Relaxed structures: CuBr

Hydrostatic pressure was applied to CuBr. The atoms and the lattice relaxed at each pressure.

CuBr (F-43m), relaxed in HSE06 (VASP):
{"group": "F-43m", "cell": {"a": 5.743}, "sites": [["Br", "4c", 0.25, 0.25, 0.25], ["Cu", "4a", 0, 0, 0]]}

CuBr (F-43m), relaxed in AM05 (Quantum ESPRESSO):
{"group": "F-43m", "cell": {"a": 5.604}, "sites": [["Br", "4c", 0.25, 0.25, 0.25], ["Cu", "4a", 0, 0, 0]]}

CuBr (F-43m), relaxed in MS0 (VASP):
{"group": "F-43m", "cell": {"a": 5.654}, "sites": [["Br", "4c", 0.25, 0.25, 0.25], ["Cu", "4a", 0, 0, 0]]}

CuBr (F-43m), relaxed in SCAN (VASP):
{"group": "F-43m", "cell": {"a": 5.633}, "sites": [["Br", "4c", 0.25, 0.25, 0.25], ["Cu", "4a", 0, 0, 0]]}

CuBr (F-43m), at 0.5 GPa, relaxed in HSE06 (VASP):
{"group": "F-43m", "cell": {"a": 5.718}, "sites": [["Br", "4c", 0.25, 0.25, 0.25], ["Cu", "4a", 0, 0, 0]]}

CuBr (F-43m), at 0.5 GPa, relaxed in r2SCAN (VASP):
{"group": "F-43m", "cell": {"a": 5.638}, "sites": [["Br", "4c", 0.25, 0.25, 0.25], ["Cu", "4a", 0, 0, 0]]}

CuBr (F-43m), at 0.5 GPa, relaxed in AM05 (Quantum ESPRESSO):
{"group": "F-43m", "cell": {"a": 5.587}, "sites": [["Br", "4c", 0.25, 0.25, 0.25], ["Cu", "4a", 0, 0, 0]]}

CuBr (F-43m), at 0.5 GPa, relaxed in MS0 (VASP):
{"group": "F-43m", "cell": {"a": 5.634}, "sites": [["Br", "4c", 0.25, 0.25, 0.25], ["Cu", "4a", 0, 0, 0]]}

CuBr (F-43m), at 1 GPa, relaxed in HSE06 (VASP):
{"group": "F-43m", "cell": {"a": 5.694}, "sites": [["Br", "4c", 0.25, 0.25, 0.25], ["Cu", "4a", 0, 0, 0]]}

CuBr (F-43m), at 1 GPa, relaxed in r2SCAN (VASP):
{"group": "F-43m", "cell": {"a": 5.62}, "sites": [["Br", "4c", 0.25, 0.25, 0.25], ["Cu", "4a", 0, 0, 0]]}

CuBr (F-43m), at 1 GPa, relaxed in AM05 (Quantum ESPRESSO):
{"group": "F-43m", "cell": {"a": 5.57}, "sites": [["Br", "4c", 0.25, 0.25, 0.25], ["Cu", "4a", 0, 0, 0]]}

CuBr (F-43m), at 1 GPa, relaxed in MS0 (VASP):
{"group": "F-43m", "cell": {"a": 5.615}, "sites": [["Br", "4c", 0.25, 0.25, 0.25], ["Cu", "4a", 0, 0, 0]]}

CuBr (F-43m), at 1.5 GPa, relaxed in HSE06 (VASP):
{"group": "F-43m", "cell": {"a": 5.673}, "sites": [["Br", "4c", 0.25, 0.25, 0.25], ["Cu", "4a", 0, 0, 0]]}

CuBr (F-43m), at 1.5 GPa, relaxed in r2SCAN (VASP):
{"group": "F-43m", "cell": {"a": 5.603}, "sites": [["Br", "4c", 0.25, 0.25, 0.25], ["Cu", "4a", 0, 0, 0]]}

CuBr (F-43m), at 1.5 GPa, relaxed in AM05 (Quantum ESPRESSO):
{"group": "F-43m", "cell": {"a": 5.553}, "sites": [["Br", "4c", 0.25, 0.25, 0.25], ["Cu", "4a", 0, 0, 0]]}

CuBr (F-43m), at 1.5 GPa, relaxed in MS0 (VASP):
{"group": "F-43m", "cell": {"a": 5.597}, "sites": [["Br", "4c", 0.25, 0.25, 0.25], ["Cu", "4a", 0, 0, 0]]}

CuBr (F-43m), at 2 GPa, relaxed in HSE06 (VASP):
{"group": "F-43m", "cell": {"a": 5.653}, "sites": [["Br", "4c", 0.25, 0.25, 0.25], ["Cu", "4a", 0, 0, 0]]}

CuBr (F-43m), at 2 GPa, relaxed in r2SCAN (VASP):
{"group": "F-43m", "cell": {"a": 5.587}, "sites": [["Br", "4c", 0.25, 0.25, 0.25], ["Cu", "4a", 0, 0, 0]]}

CuBr (F-43m), at 2 GPa, relaxed in AM05 (Quantum ESPRESSO):
{"group": "F-43m", "cell": {"a": 5.538}, "sites": [["Br", "4c", 0.25, 0.25, 0.25], ["Cu", "4a", 0, 0, 0]]}

CuBr (F-43m), at 2 GPa, relaxed in MS0 (VASP):
{"group": "F-43m", "cell": {"a": 5.58}, "sites": [["Br", "4c", 0.25, 0.25, 0.25], ["Cu", "4a", 0, 0, 0]]}
